Relaxed structures: Mg3Zn3Se5Te

In Mg3Zn3Se5Te, every Mg atom was replaced by Be, Sn, Hg or Pb. Each began in the structure of Mg3Zn3Se5Te, and the atoms and the lattice relaxed within its symmetry.

Mg3Zn3Se5Te (P3m1), relaxed in PBEsol (VASP):
{"group": "P3m1", "cell": {"a": 4.145, "c": 20.33}, "sites": [["Mg", "1b", "1/3", "2/3", 0.3361], ["Mg", "1b", "1/3", "2/3", 0.6626], ["Mg", "1c", "2/3", "1/3", 0.8325], ["Se", "1b", "1/3", "2/3", 0.4632], ["Se", "1b", "1/3", "2/3", 0.7891], ["Se", "1c", "2/3", "1/3", 0.2934], ["Se", "1c", "2/3", "1/3", 0.6202], ["Se", "1c", "2/3", "1/3", 0.9596], ["Te", "1b", "1/3", "2/3", 0.1256], ["Zn", "1b", "1/3", "2/3", 0.9961], ["Zn", "1c", "2/3", "1/3", 0.1735], ["Zn", "1c", "2/3", "1/3", 0.4999]]}

Mg3Zn3Se5Te (P3m1), relaxed in HSE06 (VASP):
{"group": "P3m1", "cell": {"a": 4.173, "c": 20.428}, "sites": [["Mg", "1b", "1/3", "2/3", 0.3364], ["Mg", "1b", "1/3", "2/3", 0.6628], ["Mg", "1c", "2/3", "1/3", 0.8312], ["Se", "1b", "1/3", "2/3", 0.463], ["Se", "1b", "1/3", "2/3", 0.7889], ["Se", "1c", "2/3", "1/3", 0.2949], ["Se", "1c", "2/3", "1/3", 0.6214], ["Se", "1c", "2/3", "1/3", 0.9579], ["Te", "1b", "1/3", "2/3", 0.1255], ["Zn", "1b", "1/3", "2/3", 0.9951], ["Zn", "1c", "2/3", "1/3", 0.1741], ["Zn", "1c", "2/3", "1/3", 0.5004]]}

Be3Zn3Se5Te (P3m1), relaxed in HSE06 (VASP):
{"group": "P3m1", "cell": {"a": 3.877, "c": 19.316}, "sites": [["Be", "1b", "1/3", "2/3", 0.3435], ["Be", "1b", "1/3", "2/3", 0.6699], ["Be", "1c", "2/3", "1/3", 0.8211], ["Se", "1b", "1/3", "2/3", 0.4587], ["Se", "1b", "1/3", "2/3", 0.7855], ["Se", "1c", "2/3", "1/3", 0.3085], ["Se", "1c", "2/3", "1/3", 0.6343], ["Se", "1c", "2/3", "1/3", 0.9362], ["Te", "1b", "1/3", "2/3", 0.1201], ["Zn", "1b", "1/3", "2/3", 0.9844], ["Zn", "1c", "2/3", "1/3", 0.1824], ["Zn", "1c", "2/3", "1/3", 0.5072]]}

Sn3Zn3Se5Te (P3m1), unstable to distortion according to a learned potential, relaxed in HSE06 (VASP):
{"group": "P3m1", "cell": {"a": 4.092, "c": 25.69}, "sites": [["Se", "1b", "1/3", "2/3", 0.4679], ["Se", "1b", "1/3", "2/3", 0.7924], ["Se", "1c", "2/3", "1/3", 0.268], ["Se", "1c", "2/3", "1/3", 0.5972], ["Se", "1c", "2/3", "1/3", 0.9921], ["Sn", "1b", "1/3", "2/3", 0.3257], ["Sn", "1b", "1/3", "2/3", 0.6545], ["Sn", "1c", "2/3", "1/3", 0.8504], ["Te", "1b", "1/3", "2/3", 0.1296], ["Zn", "1b", "1/3", "2/3", 0.0166], ["Zn", "1c", "2/3", "1/3", 0.1652], ["Zn", "1c", "2/3", "1/3", 0.4921]]}

Hg3Zn3Se5Te (P3m1), relaxed in PBEsol (VASP):
{"group": "P3m1", "cell": {"a": 4.203, "c": 20.861}, "sites": [["Hg", "1b", "1/3", "2/3", 0.3373], ["Hg", "1b", "1/3", "2/3", 0.6631], ["Hg", "1c", "2/3", "1/3", 0.8386], ["Se", "1b", "1/3", "2/3", 0.4637], ["Se", "1b", "1/3", "2/3", 0.7892], ["Se", "1c", "2/3", "1/3", 0.2875], ["Se", "1c", "2/3", "1/3", 0.6142], ["Se", "1c", "2/3", "1/3", 0.9654], ["Te", "1b", "1/3", "2/3", 0.1257], ["Zn", "1b", "1/3", "2/3", 0.9991], ["Zn", "1c", "2/3", "1/3", 0.1709], ["Zn", "1c", "2/3", "1/3", 0.497]]}

Hg3Zn3Se5Te (P3m1), relaxed in HSE06 (VASP):
{"group": "P3m1", "cell": {"a": 4.247, "c": 20.94}, "sites": [["Hg", "1b", "1/3", "2/3", 0.3364], ["Hg", "1b", "1/3", "2/3", 0.6629], ["Hg", "1c", "2/3", "1/3", 0.8377], ["Se", "1b", "1/3", "2/3", 0.4635], ["Se", "1b", "1/3", "2/3", 0.7896], ["Se", "1c", "2/3", "1/3", 0.2885], ["Se", "1c", "2/3", "1/3", 0.6154], ["Se", "1c", "2/3", "1/3", 0.9647], ["Te", "1b", "1/3", "2/3", 0.126], ["Zn", "1b", "1/3", "2/3", 0.9992], ["Zn", "1c", "2/3", "1/3", 0.1706], ["Zn", "1c", "2/3", "1/3", 0.4974]]}

Pb3Zn3Se5Te (P3m1), unstable to distortion according to a learned potential, relaxed in HSE06 (VASP):
{"group": "P3m1", "cell": {"a": 4.195, "c": 24.642}, "sites": [["Pb", "1b", "1/3", "2/3", 0.3293], ["Pb", "1b", "1/3", "2/3", 0.6579], ["Pb", "1c", "2/3", "1/3", 0.8522], ["Se", "1b", "1/3", "2/3", 0.4661], ["Se", "1b", "1/3", "2/3", 0.7907], ["Se", "1c", "2/3", "1/3", 0.2686], ["Se", "1c", "2/3", "1/3", 0.5976], ["Se", "1c", "2/3", "1/3", 0.9884], ["Te", "1b", "1/3", "2/3", 0.1284], ["Zn", "1b", "1/3", "2/3", 0.0154], ["Zn", "1c", "2/3", "1/3", 0.1643], ["Zn", "1c", "2/3", "1/3", 0.4927]]}
